Relaxed structures: BaPbSn2O6

A uniaxial stress strained BaPbSn2O6 along [001]. Positive strain is tensile. The atoms and the rest of the lattice relaxed, so that the only stress is the imposed one.

BaPbSn2O6 (P4/mmm), -0.5% uniaxial strain along [001], relaxed in r2SCAN (VASP):
{"group": "P4/mmm", "cell": {"a": 4.114, "c": 8.17}, "sites": [["Ba", "1d", 0.5, 0.5, 0.5], ["O", "1a", 0, 0, 0], ["O", "1b", 0, 0, 0.5], ["O", "4i", 0, 0.5, 0.2472], ["Pb", "1c", 0.5, 0.5, 0], ["Sn", "2g", 0, 0, 0.2476]]}

BaPbSn2O6 (P4/mmm), -0.5% uniaxial strain along [001], relaxed in PBE (GPAW):
{"group": "P4/mmm", "cell": {"a": 4.152, "c": 8.242}, "sites": [["Ba", "1d", 0.5, 0.5, 0.5], ["O", "1a", 0, 0, 0], ["O", "1b", 0, 0, 0.5], ["O", "4i", 0, 0.5, 0.2473], ["Pb", "1c", 0.5, 0.5, 0], ["Sn", "2g", 0, 0, 0.2474]]}

BaPbSn2O6 (P4/mmm), +0.5% uniaxial strain along [001], relaxed in r2SCAN (VASP):
{"group": "P4/mmm", "cell": {"a": 4.104, "c": 8.252}, "sites": [["Ba", "1d", 0.5, 0.5, 0.5], ["O", "1a", 0, 0, 0], ["O", "1b", 0, 0, 0.5], ["O", "4i", 0, 0.5, 0.2473], ["Pb", "1c", 0.5, 0.5, 0], ["Sn", "2g", 0, 0, 0.2475]]}

BaPbSn2O6 (P4/mmm), +0.5% uniaxial strain along [001], relaxed in PBE (GPAW):
{"group": "P4/mmm", "cell": {"a": 4.141, "c": 8.325}, "sites": [["Ba", "1d", 0.5, 0.5, 0.5], ["O", "1a", 0, 0, 0], ["O", "1b", 0, 0, 0.5], ["O", "4i", 0, 0.5, 0.2473], ["Pb", "1c", 0.5, 0.5, 0], ["Sn", "2g", 0, 0, 0.2472]]}

BaPbSn2O6 (P4/mmm), +1% uniaxial strain along [001], relaxed in r2SCAN (VASP):
{"group": "P4/mmm", "cell": {"a": 4.1, "c": 8.293}, "sites": [["Ba", "1d", 0.5, 0.5, 0.5], ["O", "1a", 0, 0, 0], ["O", "1b", 0, 0, 0.5], ["O", "4i", 0, 0.5, 0.2473], ["Pb", "1c", 0.5, 0.5, 0], ["Sn", "2g", 0, 0, 0.2475]]}

BaPbSn2O6 (P4/mmm), +1% uniaxial strain along [001], relaxed in PBE (GPAW):
{"group": "P4/mmm", "cell": {"a": 4.136, "c": 8.366}, "sites": [["Ba", "1d", 0.5, 0.5, 0.5], ["O", "1a", 0, 0, 0], ["O", "1b", 0, 0, 0.5], ["O", "4i", 0, 0.5, 0.2474], ["Pb", "1c", 0.5, 0.5, 0], ["Sn", "2g", 0, 0, 0.2472]]}

BaPbSn2O6 (P4/mmm), +1% uniaxial strain along [001], other dimensions held, relaxed in r2SCAN (VASP):
{"group": "P4/mmm", "cell": {"a": 4.11, "c": 8.293}, "sites": [["Ba", "1d", 0.5, 0.5, 0.5], ["O", "1a", 0, 0, 0], ["O", "1b", 0, 0, 0.5], ["O", "4i", 0, 0.5, 0.2473], ["Pb", "1c", 0.5, 0.5, 0], ["Sn", "2g", 0, 0, 0.2475]]}

BaPbSn2O6 (P4/mmm), +1% uniaxial strain along [001], other dimensions held, relaxed in PBE (GPAW):
{"group": "P4/mmm", "cell": {"a": 4.146, "c": 8.366}, "sites": [["Ba", "1d", 0.5, 0.5, 0.5], ["O", "1a", 0, 0, 0], ["O", "1b", 0, 0, 0.5], ["O", "4i", 0, 0.5, 0.2473], ["Pb", "1c", 0.5, 0.5, 0], ["Sn", "2g", 0, 0, 0.2472]]}
